Relaxed structures: AgSn2TeSe3

One point defect at a time was put into AgSn2TeSe3: Sn-on-Se antisite; N interstitial. The perfect cell has 28 atoms. Its lattice was held, and the atoms relaxed.

A neutral Sn-on-Se antisite in AgSn2TeSe3 (R-3m), 28-atom cell, relaxed in r2SCAN:
28
Lattice="-8.2511 0 0 4.1256 -7.1457 0 0 4.7638 13.3426" pbc="T T T"
Sn -8.176 -0.043 0.036
Ag -4.038 -2.432 1.327
Te 0.058 -4.797 1.521
Se -4.072 -4.958 1.785
Se -6.268 -1.145 1.752
Se -1.868 -1.14 1.785
Sn 0.097 -2.424 3.299
Sn -6.103 1.128 3.299
Sn -2.037 1.176 3.336
Se 1.985 -3.658 4.85
Se -4.091 0.11 4.85
Se -1.801 -3.724 4.931
Te 0.06 -0.035 5.053
Ag -4.016 -2.445 5.457
Sn -4.13 2.384 6.694
Ag 0.124 -0.071 7.817
Te -4.223 -2.326 8.239
Sn -2.099 1.212 8.446
Se -0.157 -2.526 8.457
Se -6.142 1.399 8.457
Sn -2.24 -3.471 10.004
Sn 1.893 -3.542 10.069
Sn -4.237 0.132 10.069
Se 2.197 -1.268 11.536
Se -2.272 -1.237 11.625
Se -0.065 2.586 11.625
Ag -0.018 0.01 11.945
Te -4.371 2.524 11.86

A neutral Sn-on-Se antisite in AgSn2TeSe3 (R-3m), 28-atom cell, relaxed in PBEsol:
28
Lattice="-8.1754 0 0 4.0877 -7.0801 0 0 4.7201 13.2245" pbc="T T T"
Sn -8.075 -0.058 0.034
Ag -3.982 -2.421 1.308
Te 0.047 -4.747 1.483
Se -4.031 -4.909 1.745
Se -6.178 -1.153 1.739
Se -1.852 -1.135 1.745
Sn 0.092 -2.401 3.272
Sn -6.05 1.121 3.272
Sn -2.022 1.168 3.286
Se 1.998 -3.618 4.812
Se -4.043 0.078 4.812
Se -1.785 -3.69 4.893
Te 0.045 -0.026 5.019
Ag -3.954 -2.437 5.424
Sn -4.027 2.325 6.614
Ag 0.181 -0.105 7.736
Te -4.259 -2.261 8.142
Se -0.159 -2.509 8.349
Se -6.082 1.392 8.349
Sn -2.024 1.169 8.419
Sn -2.268 -3.411 9.875
Sn 1.831 -3.502 10.015
Sn -4.227 0.166 10.015
Se -2.243 -1.192 11.515
Se 2.162 -1.248 11.49
Se -0.09 2.539 11.515
Te -4.391 2.535 11.785
Ag -0.018 0.01 11.867

A neutral N interstitial in AgSn2TeSe3 (R-3m), 28-atom cell, relaxed in r2SCAN:
29
Lattice="-8.2511 0 0 4.1256 -7.1457 0 0 4.7638 13.3426" pbc="T T T"
Ag -4.126 -2.085 1.27
Se -4.126 -4.787 1.428
Te 0 -4.731 1.64
Se -6.437 -1.058 1.796
Se -1.814 -1.058 1.796
Sn -2.307 -5.856 3.203
Sn 2.307 -5.856 3.203
Sn 0 -2.472 3.486
N 0 0.896 4.234
Se -4.126 0.149 4.629
Se -1.996 -3.773 4.848
Se 1.996 -3.773 4.848
Ag -4.126 -2.323 5.345
Te 0 -0.55 5.595
Sn -4.126 2.149 6.546
Te -4.126 -2.425 8.203
Se 0 -2.532 8.455
Se -6.17 1.181 8.488
Se -2.081 1.181 8.488
Ag 0 -0.11 9.475
Sn -4.126 -0.002 9.94
Sn -6.149 3.507 9.919
Sn -2.102 3.507 9.919
Se -2.179 -1.33 11.522
Se 2.179 -1.33 11.522
Se 0 2.529 11.524
Te -4.126 2.389 11.752
Ag 0 -0.004 12.273
Sn -4.126 -2.398 13.245

A neutral N interstitial in AgSn2TeSe3 (R-3m), 28-atom cell, relaxed in PBEsol:
29
Lattice="-8.1754 0 0 4.0877 -7.0801 0 0 4.7201 13.2245" pbc="T T T"
Ag -4.088 -2.052 1.231
Se -4.088 -4.699 1.414
Te 0 -4.654 1.659
Se -6.365 -1.054 1.8
Se -1.811 -1.054 1.8
Sn -2.28 -5.778 3.183
Sn 2.28 -5.778 3.183
Sn 0 -2.4 3.522
N 0 0.945 4.252
Se -4.088 0.168 4.632
Se -1.976 -3.724 4.899
Se 1.976 -3.724 4.899
Ag -4.088 -2.282 5.293
Te 0 -0.473 5.648
Sn -4.088 2.137 6.549
Te -4.088 -2.418 8.081
Se 0 -2.513 8.258
Se -6.134 1.105 8.313
Se -2.041 1.105 8.313
Ag 0 -0.155 9.473
Sn -4.088 -0.035 9.823
Sn -6.097 3.439 9.781
Sn -2.078 3.439 9.781
Se -2.105 -1.311 11.356
Se 2.105 -1.311 11.356
Se 0 2.444 11.374
Te -4.088 2.345 11.637
Ag 0 -0.012 12.228
Sn -4.088 -2.38 13.096
